Crystal record: Na2HfBrI5 (I4mm)

This crystal was built from Cs2HfBrI5 (I4mm) by replacing Cs by Na.

How was it computed?
Structure relaxed by r2SCAN in our DFT code. Also run on that structure: the hybrid HSE06 (our DFT code). Relaxed separately: PBEsol (our DFT code).

Computing times, on virtual CPUs of a shared AMD EPYC server
Method | k-points | One run
r2SCAN (our DFT code) | 4×4×4 | 76 s on 1 CPU
PBEsol (our DFT code) | 4×4×4 | 42 s on 1 CPU
r2SCAN+SOC (our DFT code) | 4×4×4 | 76 s on 4 CPUs
TASK (GPAW) | 4×4×4 | not given
HSE06 (our DFT code) | 2×2×2 | 55 s on 1 CPU
DD-r2SCANH+SOC (our DFT code) | 2×2×2 | 2.8 min on 4 CPUs
One run is the wall time to compute the 9-atom cell from scratch, at fixed geometry with those k-points, plus any analysis of its bands, orbitals and charges, which differs between methods. One run of DD-r2SCANH+SOC (our DFT code) leaves out the run for its permittivity.

An atom moved by 1.2 Å as the cell relaxed, so its bonds may not be those that it was built with. A machine-learned potential finds that this structure, once disturbed, distorts and gains at least 46 meV per atom. Spin-orbit coupling is left out of the properties listed below, though the crystal holds I. The formation energy's elemental references include the Br2 molecule and the I2 molecule.

Where are the atoms?
The crystal is tetragonal, I4mm (No. 107), with a = 8.299 Å, c = 11.935 Å. Its sites are Br 2a (0, 0, 0.9980); I 2a (0, 0, 0.5474), 8c (0.255, 0.255, 0.2825); Na 4b (0, 1/2, 0.3894); Hf 2a (0, 0, 0.7837).

What is known of its stability?
At 0 K, r2SCAN finds a vibration that is very soft or unstable.

What does the calculation predict?
Property | Method and value
Band gap (eV) | r2SCAN gives 2.32, HSE06 gives 2.93, PBEsol gives 1.87
Formation energy (eV/atom) | r2SCAN gives −1.389, PBEsol gives −1.247
Volume per atom (Å³) | r2SCAN gives 45.67, PBEsol gives 42.70
Mean electronic permittivity | r2SCAN gives 3.22, PBEsol gives 3.78

In r2SCAN the gap is direct; the valence edge is mainly I p; the conduction edge is mainly Hf d. The hybrid DD-r2SCANH+SOC in our DFT code disagrees on the band gap, giving 4.05 eV. Local-orbital rev-vdW-DF2 in the program CP2K has no result, as it failed a test of convergence.